Crystal record: Pd2AgGa2 (P-3m1)

This crystal was derived from Pt2ZnGa2 (P-3m1) by replacing Zn by Ag, then replacing Pt by Pd.

Structure relaxed by r2SCAN in our DFT code. Relaxed separately: the hybrid HSE06 (our DFT code), the machine-learned potential PET-OMat-S and r2SCAN-L (VASP).

Computing times, on virtual CPUs of a shared AMD EPYC server
Method | k-points | One run
r2SCAN (our DFT code) | 10×10×7 | 35 s on 1 CPU
LAK (VASP) | 10×10×7 | not given
r2SCAN-L (VASP) | 10×10×7 | not given
HSE06 (our DFT code) | 8×8×6 | 31 s on 4 CPUs
RPA@PBEsol (VASP) | n/a | not given
PET-OMat-S | n/a | under 1 s on 1 CPU
One run is the wall time to compute the 5-atom cell from scratch, at fixed geometry with those k-points, plus any analysis of its bands, orbitals and charges, which differs between methods. The RPA's time for a cell covers about twenty starts of its program, on the primitive cell and several k-meshes, which count as one run.

A machine-learned potential finds that this structure, once disturbed, distorts and gains at least 53 meV per atom. HSE06 tends to make a metal's bands too wide and its moments too large, so a GGA is often nearer to measurement. r2SCAN-L is an orbital-free form of r2SCAN, which takes the density's Laplacian in place of the kinetic energy density. The density of states is a broadened average over interpolated bands, and can be 20% or more from the value at the Fermi level itself.

data_Pd2AgGa2
_symmetry_space_group_name_H-M 'P-3m1'
_symmetry_Int_Tables_number 164
_cell_length_a 4.398
_cell_length_b 4.398
_cell_length_c 5.072
_cell_angle_alpha 90
_cell_angle_beta 90
_cell_angle_gamma 120
loop_
_atom_site_label
_atom_site_fract_x
_atom_site_fract_y
_atom_site_fract_z
Ag1 0 0 0
Ga1 0.6667 0.3333 0.3166
Pd1 0.3333 0.6667 0.1942

Property | Method and value
Formation energy (eV/atom) | r2SCAN gives −0.358, HSE06 gives −0.465, PET-OMat-S gives −0.358, r2SCAN-L gives −0.324
Volume per atom (Å³) | r2SCAN gives 16.99, HSE06 gives 17.20, PET-OMat-S gives 17.60, r2SCAN-L gives 17.39
Bulk modulus (GPa) | PET-OMat-S gives 103
Density of states at E_F (states/eV per atom) | r2SCAN gives 0.33, HSE06 gives 0.28, r2SCAN-L gives 0.36
Highest phonon at Γ (cm⁻¹) | r2SCAN gives 221, HSE06 gives 231, PET-OMat-S gives 207

It has no band gap in r2SCAN, and the states at the Fermi level are mainly Ga p and Pd d. It has none in HSE06 either.

At 0 K, r2SCAN finds no imaginary vibration at the zone centre, though HSE06 finds it unstable against strain. The RPA's numerical error is about 5 meV per atom in a crystal with a clear gap and 15 in one without, or at times three times that, so it doesn't resolve smaller differences. In RPA@PBEsol (VASP), at the r2SCAN geometry and so with some strain energy, this crystal's formation energy from the elements is −0.373 eV/atom.